Relaxed structures: In5P2AsSb2

In In5P2AsSb2, every Sb atom was replaced by N or Bi. Each began in the structure of In5P2AsSb2, and the atoms and the lattice relaxed within its symmetry.

In5P2AsSb2 (R3m), relaxed in r2SCAN+SOC:
{"group": "R3m", "cell": {"a": 4.385, "c": 53.898}, "sites": [["As", "3a", 0, 0, 0.1544], ["In", "3a", 0, 0, 0.2036], ["In", "3a", 0, 0, 0.399], ["In", "3a", 0, 0, 0.5984], ["In", "3a", 0, 0, 0.8054], ["In", "3a", 0, 0, 0.9931], ["P", "3a", 0, 0, 0.5508], ["P", "3a", 0, 0, 0.9457], ["Sb", "3a", 0, 0, 0.3469], ["Sb", "3a", 0, 0, 0.7528]]}

In5P2AsSb2 (R3m), relaxed in HSE06:
{"group": "R3m", "cell": {"a": 4.382, "c": 53.851}, "sites": [["As", "3a", 0, 0, 0.8457], ["In", "3a", 0, 0, 0.0068], ["In", "3a", 0, 0, 0.1948], ["In", "3a", 0, 0, 0.4015], ["In", "3a", 0, 0, 0.601], ["In", "3a", 0, 0, 0.7965], ["P", "3a", 0, 0, 0.0542], ["P", "3a", 0, 0, 0.4492], ["Sb", "3a", 0, 0, 0.2473], ["Sb", "3a", 0, 0, 0.6531]]}

In5P2AsSb2 (R3m), relaxed in HISS:
{"group": "R3m", "cell": {"a": 4.35, "c": 53.44}, "sites": [["As", "3a", 0, 0, 0.8458], ["In", "3a", 0, 0, 0.0066], ["In", "3a", 0, 0, 0.195], ["In", "3a", 0, 0, 0.4015], ["In", "3a", 0, 0, 0.6009], ["In", "3a", 0, 0, 0.7966], ["P", "3a", 0, 0, 0.0541], ["P", "3a", 0, 0, 0.4492], ["Sb", "3a", 0, 0, 0.2474], ["Sb", "3a", 0, 0, 0.653]]}

In5P2AsN2 (R3m), relaxed in r2SCAN:
{"group": "R3m", "cell": {"a": 3.938, "c": 48.91}, "sites": [["As", "3a", 0, 0, 0.8553], ["In", "3a", 0, 0, 0.2126], ["In", "3a", 0, 0, 0.3961], ["In", "3a", 0, 0, 0.6014], ["In", "3a", 0, 0, 0.8018], ["In", "3a", 0, 0, 0.9902], ["N", "3a", 0, 0, 0.2566], ["N", "3a", 0, 0, 0.6454], ["P", "3a", 0, 0, 0.0425], ["P", "3a", 0, 0, 0.4481]]}

In5P2AsN2 (R3m), relaxed in PBEsol:
{"group": "R3m", "cell": {"a": 3.916, "c": 48.842}, "sites": [["As", "3a", 0, 0, 0.8551], ["In", "3a", 0, 0, 0.2128], ["In", "3a", 0, 0, 0.3961], ["In", "3a", 0, 0, 0.6015], ["In", "3a", 0, 0, 0.8018], ["In", "3a", 0, 0, 0.9902], ["N", "3a", 0, 0, 0.2568], ["N", "3a", 0, 0, 0.6455], ["P", "3a", 0, 0, 0.0424], ["P", "3a", 0, 0, 0.4479]]}

In5P2AsN2 (R3m), relaxed in r2SCAN+SOC:
{"group": "R3m", "cell": {"a": 3.937, "c": 48.894}, "sites": [["As", "3a", 0, 0, 0.8553], ["In", "3a", 0, 0, 0.2126], ["In", "3a", 0, 0, 0.3961], ["In", "3a", 0, 0, 0.6014], ["In", "3a", 0, 0, 0.8018], ["In", "3a", 0, 0, 0.9902], ["N", "3a", 0, 0, 0.2566], ["N", "3a", 0, 0, 0.6454], ["P", "3a", 0, 0, 0.0425], ["P", "3a", 0, 0, 0.4481]]}

In5P2AsN2 (R3m), relaxed in HSE06:
{"group": "R3m", "cell": {"a": 3.93, "c": 48.853}, "sites": [["As", "3a", 0, 0, 0.8553], ["In", "3a", 0, 0, 0.2125], ["In", "3a", 0, 0, 0.3961], ["In", "3a", 0, 0, 0.6014], ["In", "3a", 0, 0, 0.8019], ["In", "3a", 0, 0, 0.9903], ["N", "3a", 0, 0, 0.2565], ["N", "3a", 0, 0, 0.6454], ["P", "3a", 0, 0, 0.0425], ["P", "3a", 0, 0, 0.4481]]}

In5P2AsBi2 (R3m), unstable to distortion according to a learned potential, relaxed in PBEsol:
{"group": "R3m", "cell": {"a": 4.403, "c": 54.683}, "sites": [["As", "3a", 0, 0, 0.8442], ["Bi", "3a", 0, 0, 0.2455], ["Bi", "3a", 0, 0, 0.6536], ["In", "3a", 0, 0, 0.0097], ["In", "3a", 0, 0, 0.1922], ["In", "3a", 0, 0, 0.4026], ["In", "3a", 0, 0, 0.6012], ["In", "3a", 0, 0, 0.7956], ["P", "3a", 0, 0, 0.056], ["P", "3a", 0, 0, 0.4494]]}

In5P2AsBi2 (R3m), unstable to distortion according to a learned potential, relaxed in r2SCAN+SOC:
{"group": "R3m", "cell": {"a": 4.424, "c": 55.076}, "sites": [["As", "3a", 0, 0, 0.1559], ["Bi", "3a", 0, 0, 0.3463], ["Bi", "3a", 0, 0, 0.7546], ["In", "3a", 0, 0, 0.2043], ["In", "3a", 0, 0, 0.3988], ["In", "3a", 0, 0, 0.5973], ["In", "3a", 0, 0, 0.8079], ["In", "3a", 0, 0, 0.9903], ["P", "3a", 0, 0, 0.5506], ["P", "3a", 0, 0, 0.944]]}

In5P2AsBi2 (R3m), unstable to distortion according to a learned potential, relaxed in HSE06:
{"group": "R3m", "cell": {"a": 4.426, "c": 54.719}, "sites": [["As", "3a", 0, 0, 0.1556], ["Bi", "3a", 0, 0, 0.3463], ["Bi", "3a", 0, 0, 0.754], ["In", "3a", 0, 0, 0.2042], ["In", "3a", 0, 0, 0.3989], ["In", "3a", 0, 0, 0.5976], ["In", "3a", 0, 0, 0.8073], ["In", "3a", 0, 0, 0.9909], ["P", "3a", 0, 0, 0.5507], ["P", "3a", 0, 0, 0.9444]]}

In5P2AsBi2 (R3m), unstable to distortion according to a learned potential, relaxed in HISS:
{"group": "R3m", "cell": {"a": 4.392, "c": 54.356}, "sites": [["As", "3a", 0, 0, 0.1553], ["Bi", "3a", 0, 0, 0.3464], ["Bi", "3a", 0, 0, 0.7538], ["In", "3a", 0, 0, 0.2038], ["In", "3a", 0, 0, 0.399], ["In", "3a", 0, 0, 0.5978], ["In", "3a", 0, 0, 0.8067], ["In", "3a", 0, 0, 0.9916], ["P", "3a", 0, 0, 0.5508], ["P", "3a", 0, 0, 0.9448]]}

In5P2AsBi2 (R3m), held on the lattice of In5P2AsSb2, relaxed in r2SCAN:
{"group": "R3m", "cell": {"a": 4.387, "c": 53.907}, "sites": [["As", "3a", 0, 0, 0.8444], ["Bi", "3a", 0, 0, 0.2457], ["Bi", "3a", 0, 0, 0.6537], ["In", "3a", 0, 0, 0.0092], ["In", "3a", 0, 0, 0.1923], ["In", "3a", 0, 0, 0.4024], ["In", "3a", 0, 0, 0.601], ["In", "3a", 0, 0, 0.7956], ["P", "3a", 0, 0, 0.056], ["P", "3a", 0, 0, 0.4496]]}

In5P2AsBi2 (R3m), held on the lattice of In5P2AsSb2, relaxed in PBEsol:
{"group": "R3m", "cell": {"a": 4.364, "c": 53.629}, "sites": [["As", "3a", 0, 0, 0.8444], ["Bi", "3a", 0, 0, 0.2454], ["Bi", "3a", 0, 0, 0.6537], ["In", "3a", 0, 0, 0.0096], ["In", "3a", 0, 0, 0.192], ["In", "3a", 0, 0, 0.4024], ["In", "3a", 0, 0, 0.6011], ["In", "3a", 0, 0, 0.7955], ["P", "3a", 0, 0, 0.0563], ["P", "3a", 0, 0, 0.4497]]}

In5P2AsBi2 (R3m), held on the lattice of In5P2AsSb2, relaxed in r2SCAN+SOC:
{"group": "R3m", "cell": {"a": 4.385, "c": 53.897}, "sites": [["As", "3a", 0, 0, 0.1556], ["Bi", "3a", 0, 0, 0.3463], ["Bi", "3a", 0, 0, 0.7546], ["In", "3a", 0, 0, 0.2045], ["In", "3a", 0, 0, 0.399], ["In", "3a", 0, 0, 0.5975], ["In", "3a", 0, 0, 0.808], ["In", "3a", 0, 0, 0.9905], ["P", "3a", 0, 0, 0.5503], ["P", "3a", 0, 0, 0.9437]]}

In5P2AsBi2 (R3m), held on the lattice of In5P2AsSb2, relaxed in HSE06:
{"group": "R3m", "cell": {"a": 4.382, "c": 53.852}, "sites": [["As", "3a", 0, 0, 0.1555], ["Bi", "3a", 0, 0, 0.3463], ["Bi", "3a", 0, 0, 0.7542], ["In", "3a", 0, 0, 0.2044], ["In", "3a", 0, 0, 0.399], ["In", "3a", 0, 0, 0.5977], ["In", "3a", 0, 0, 0.8075], ["In", "3a", 0, 0, 0.9909], ["P", "3a", 0, 0, 0.5505], ["P", "3a", 0, 0, 0.9441]]}
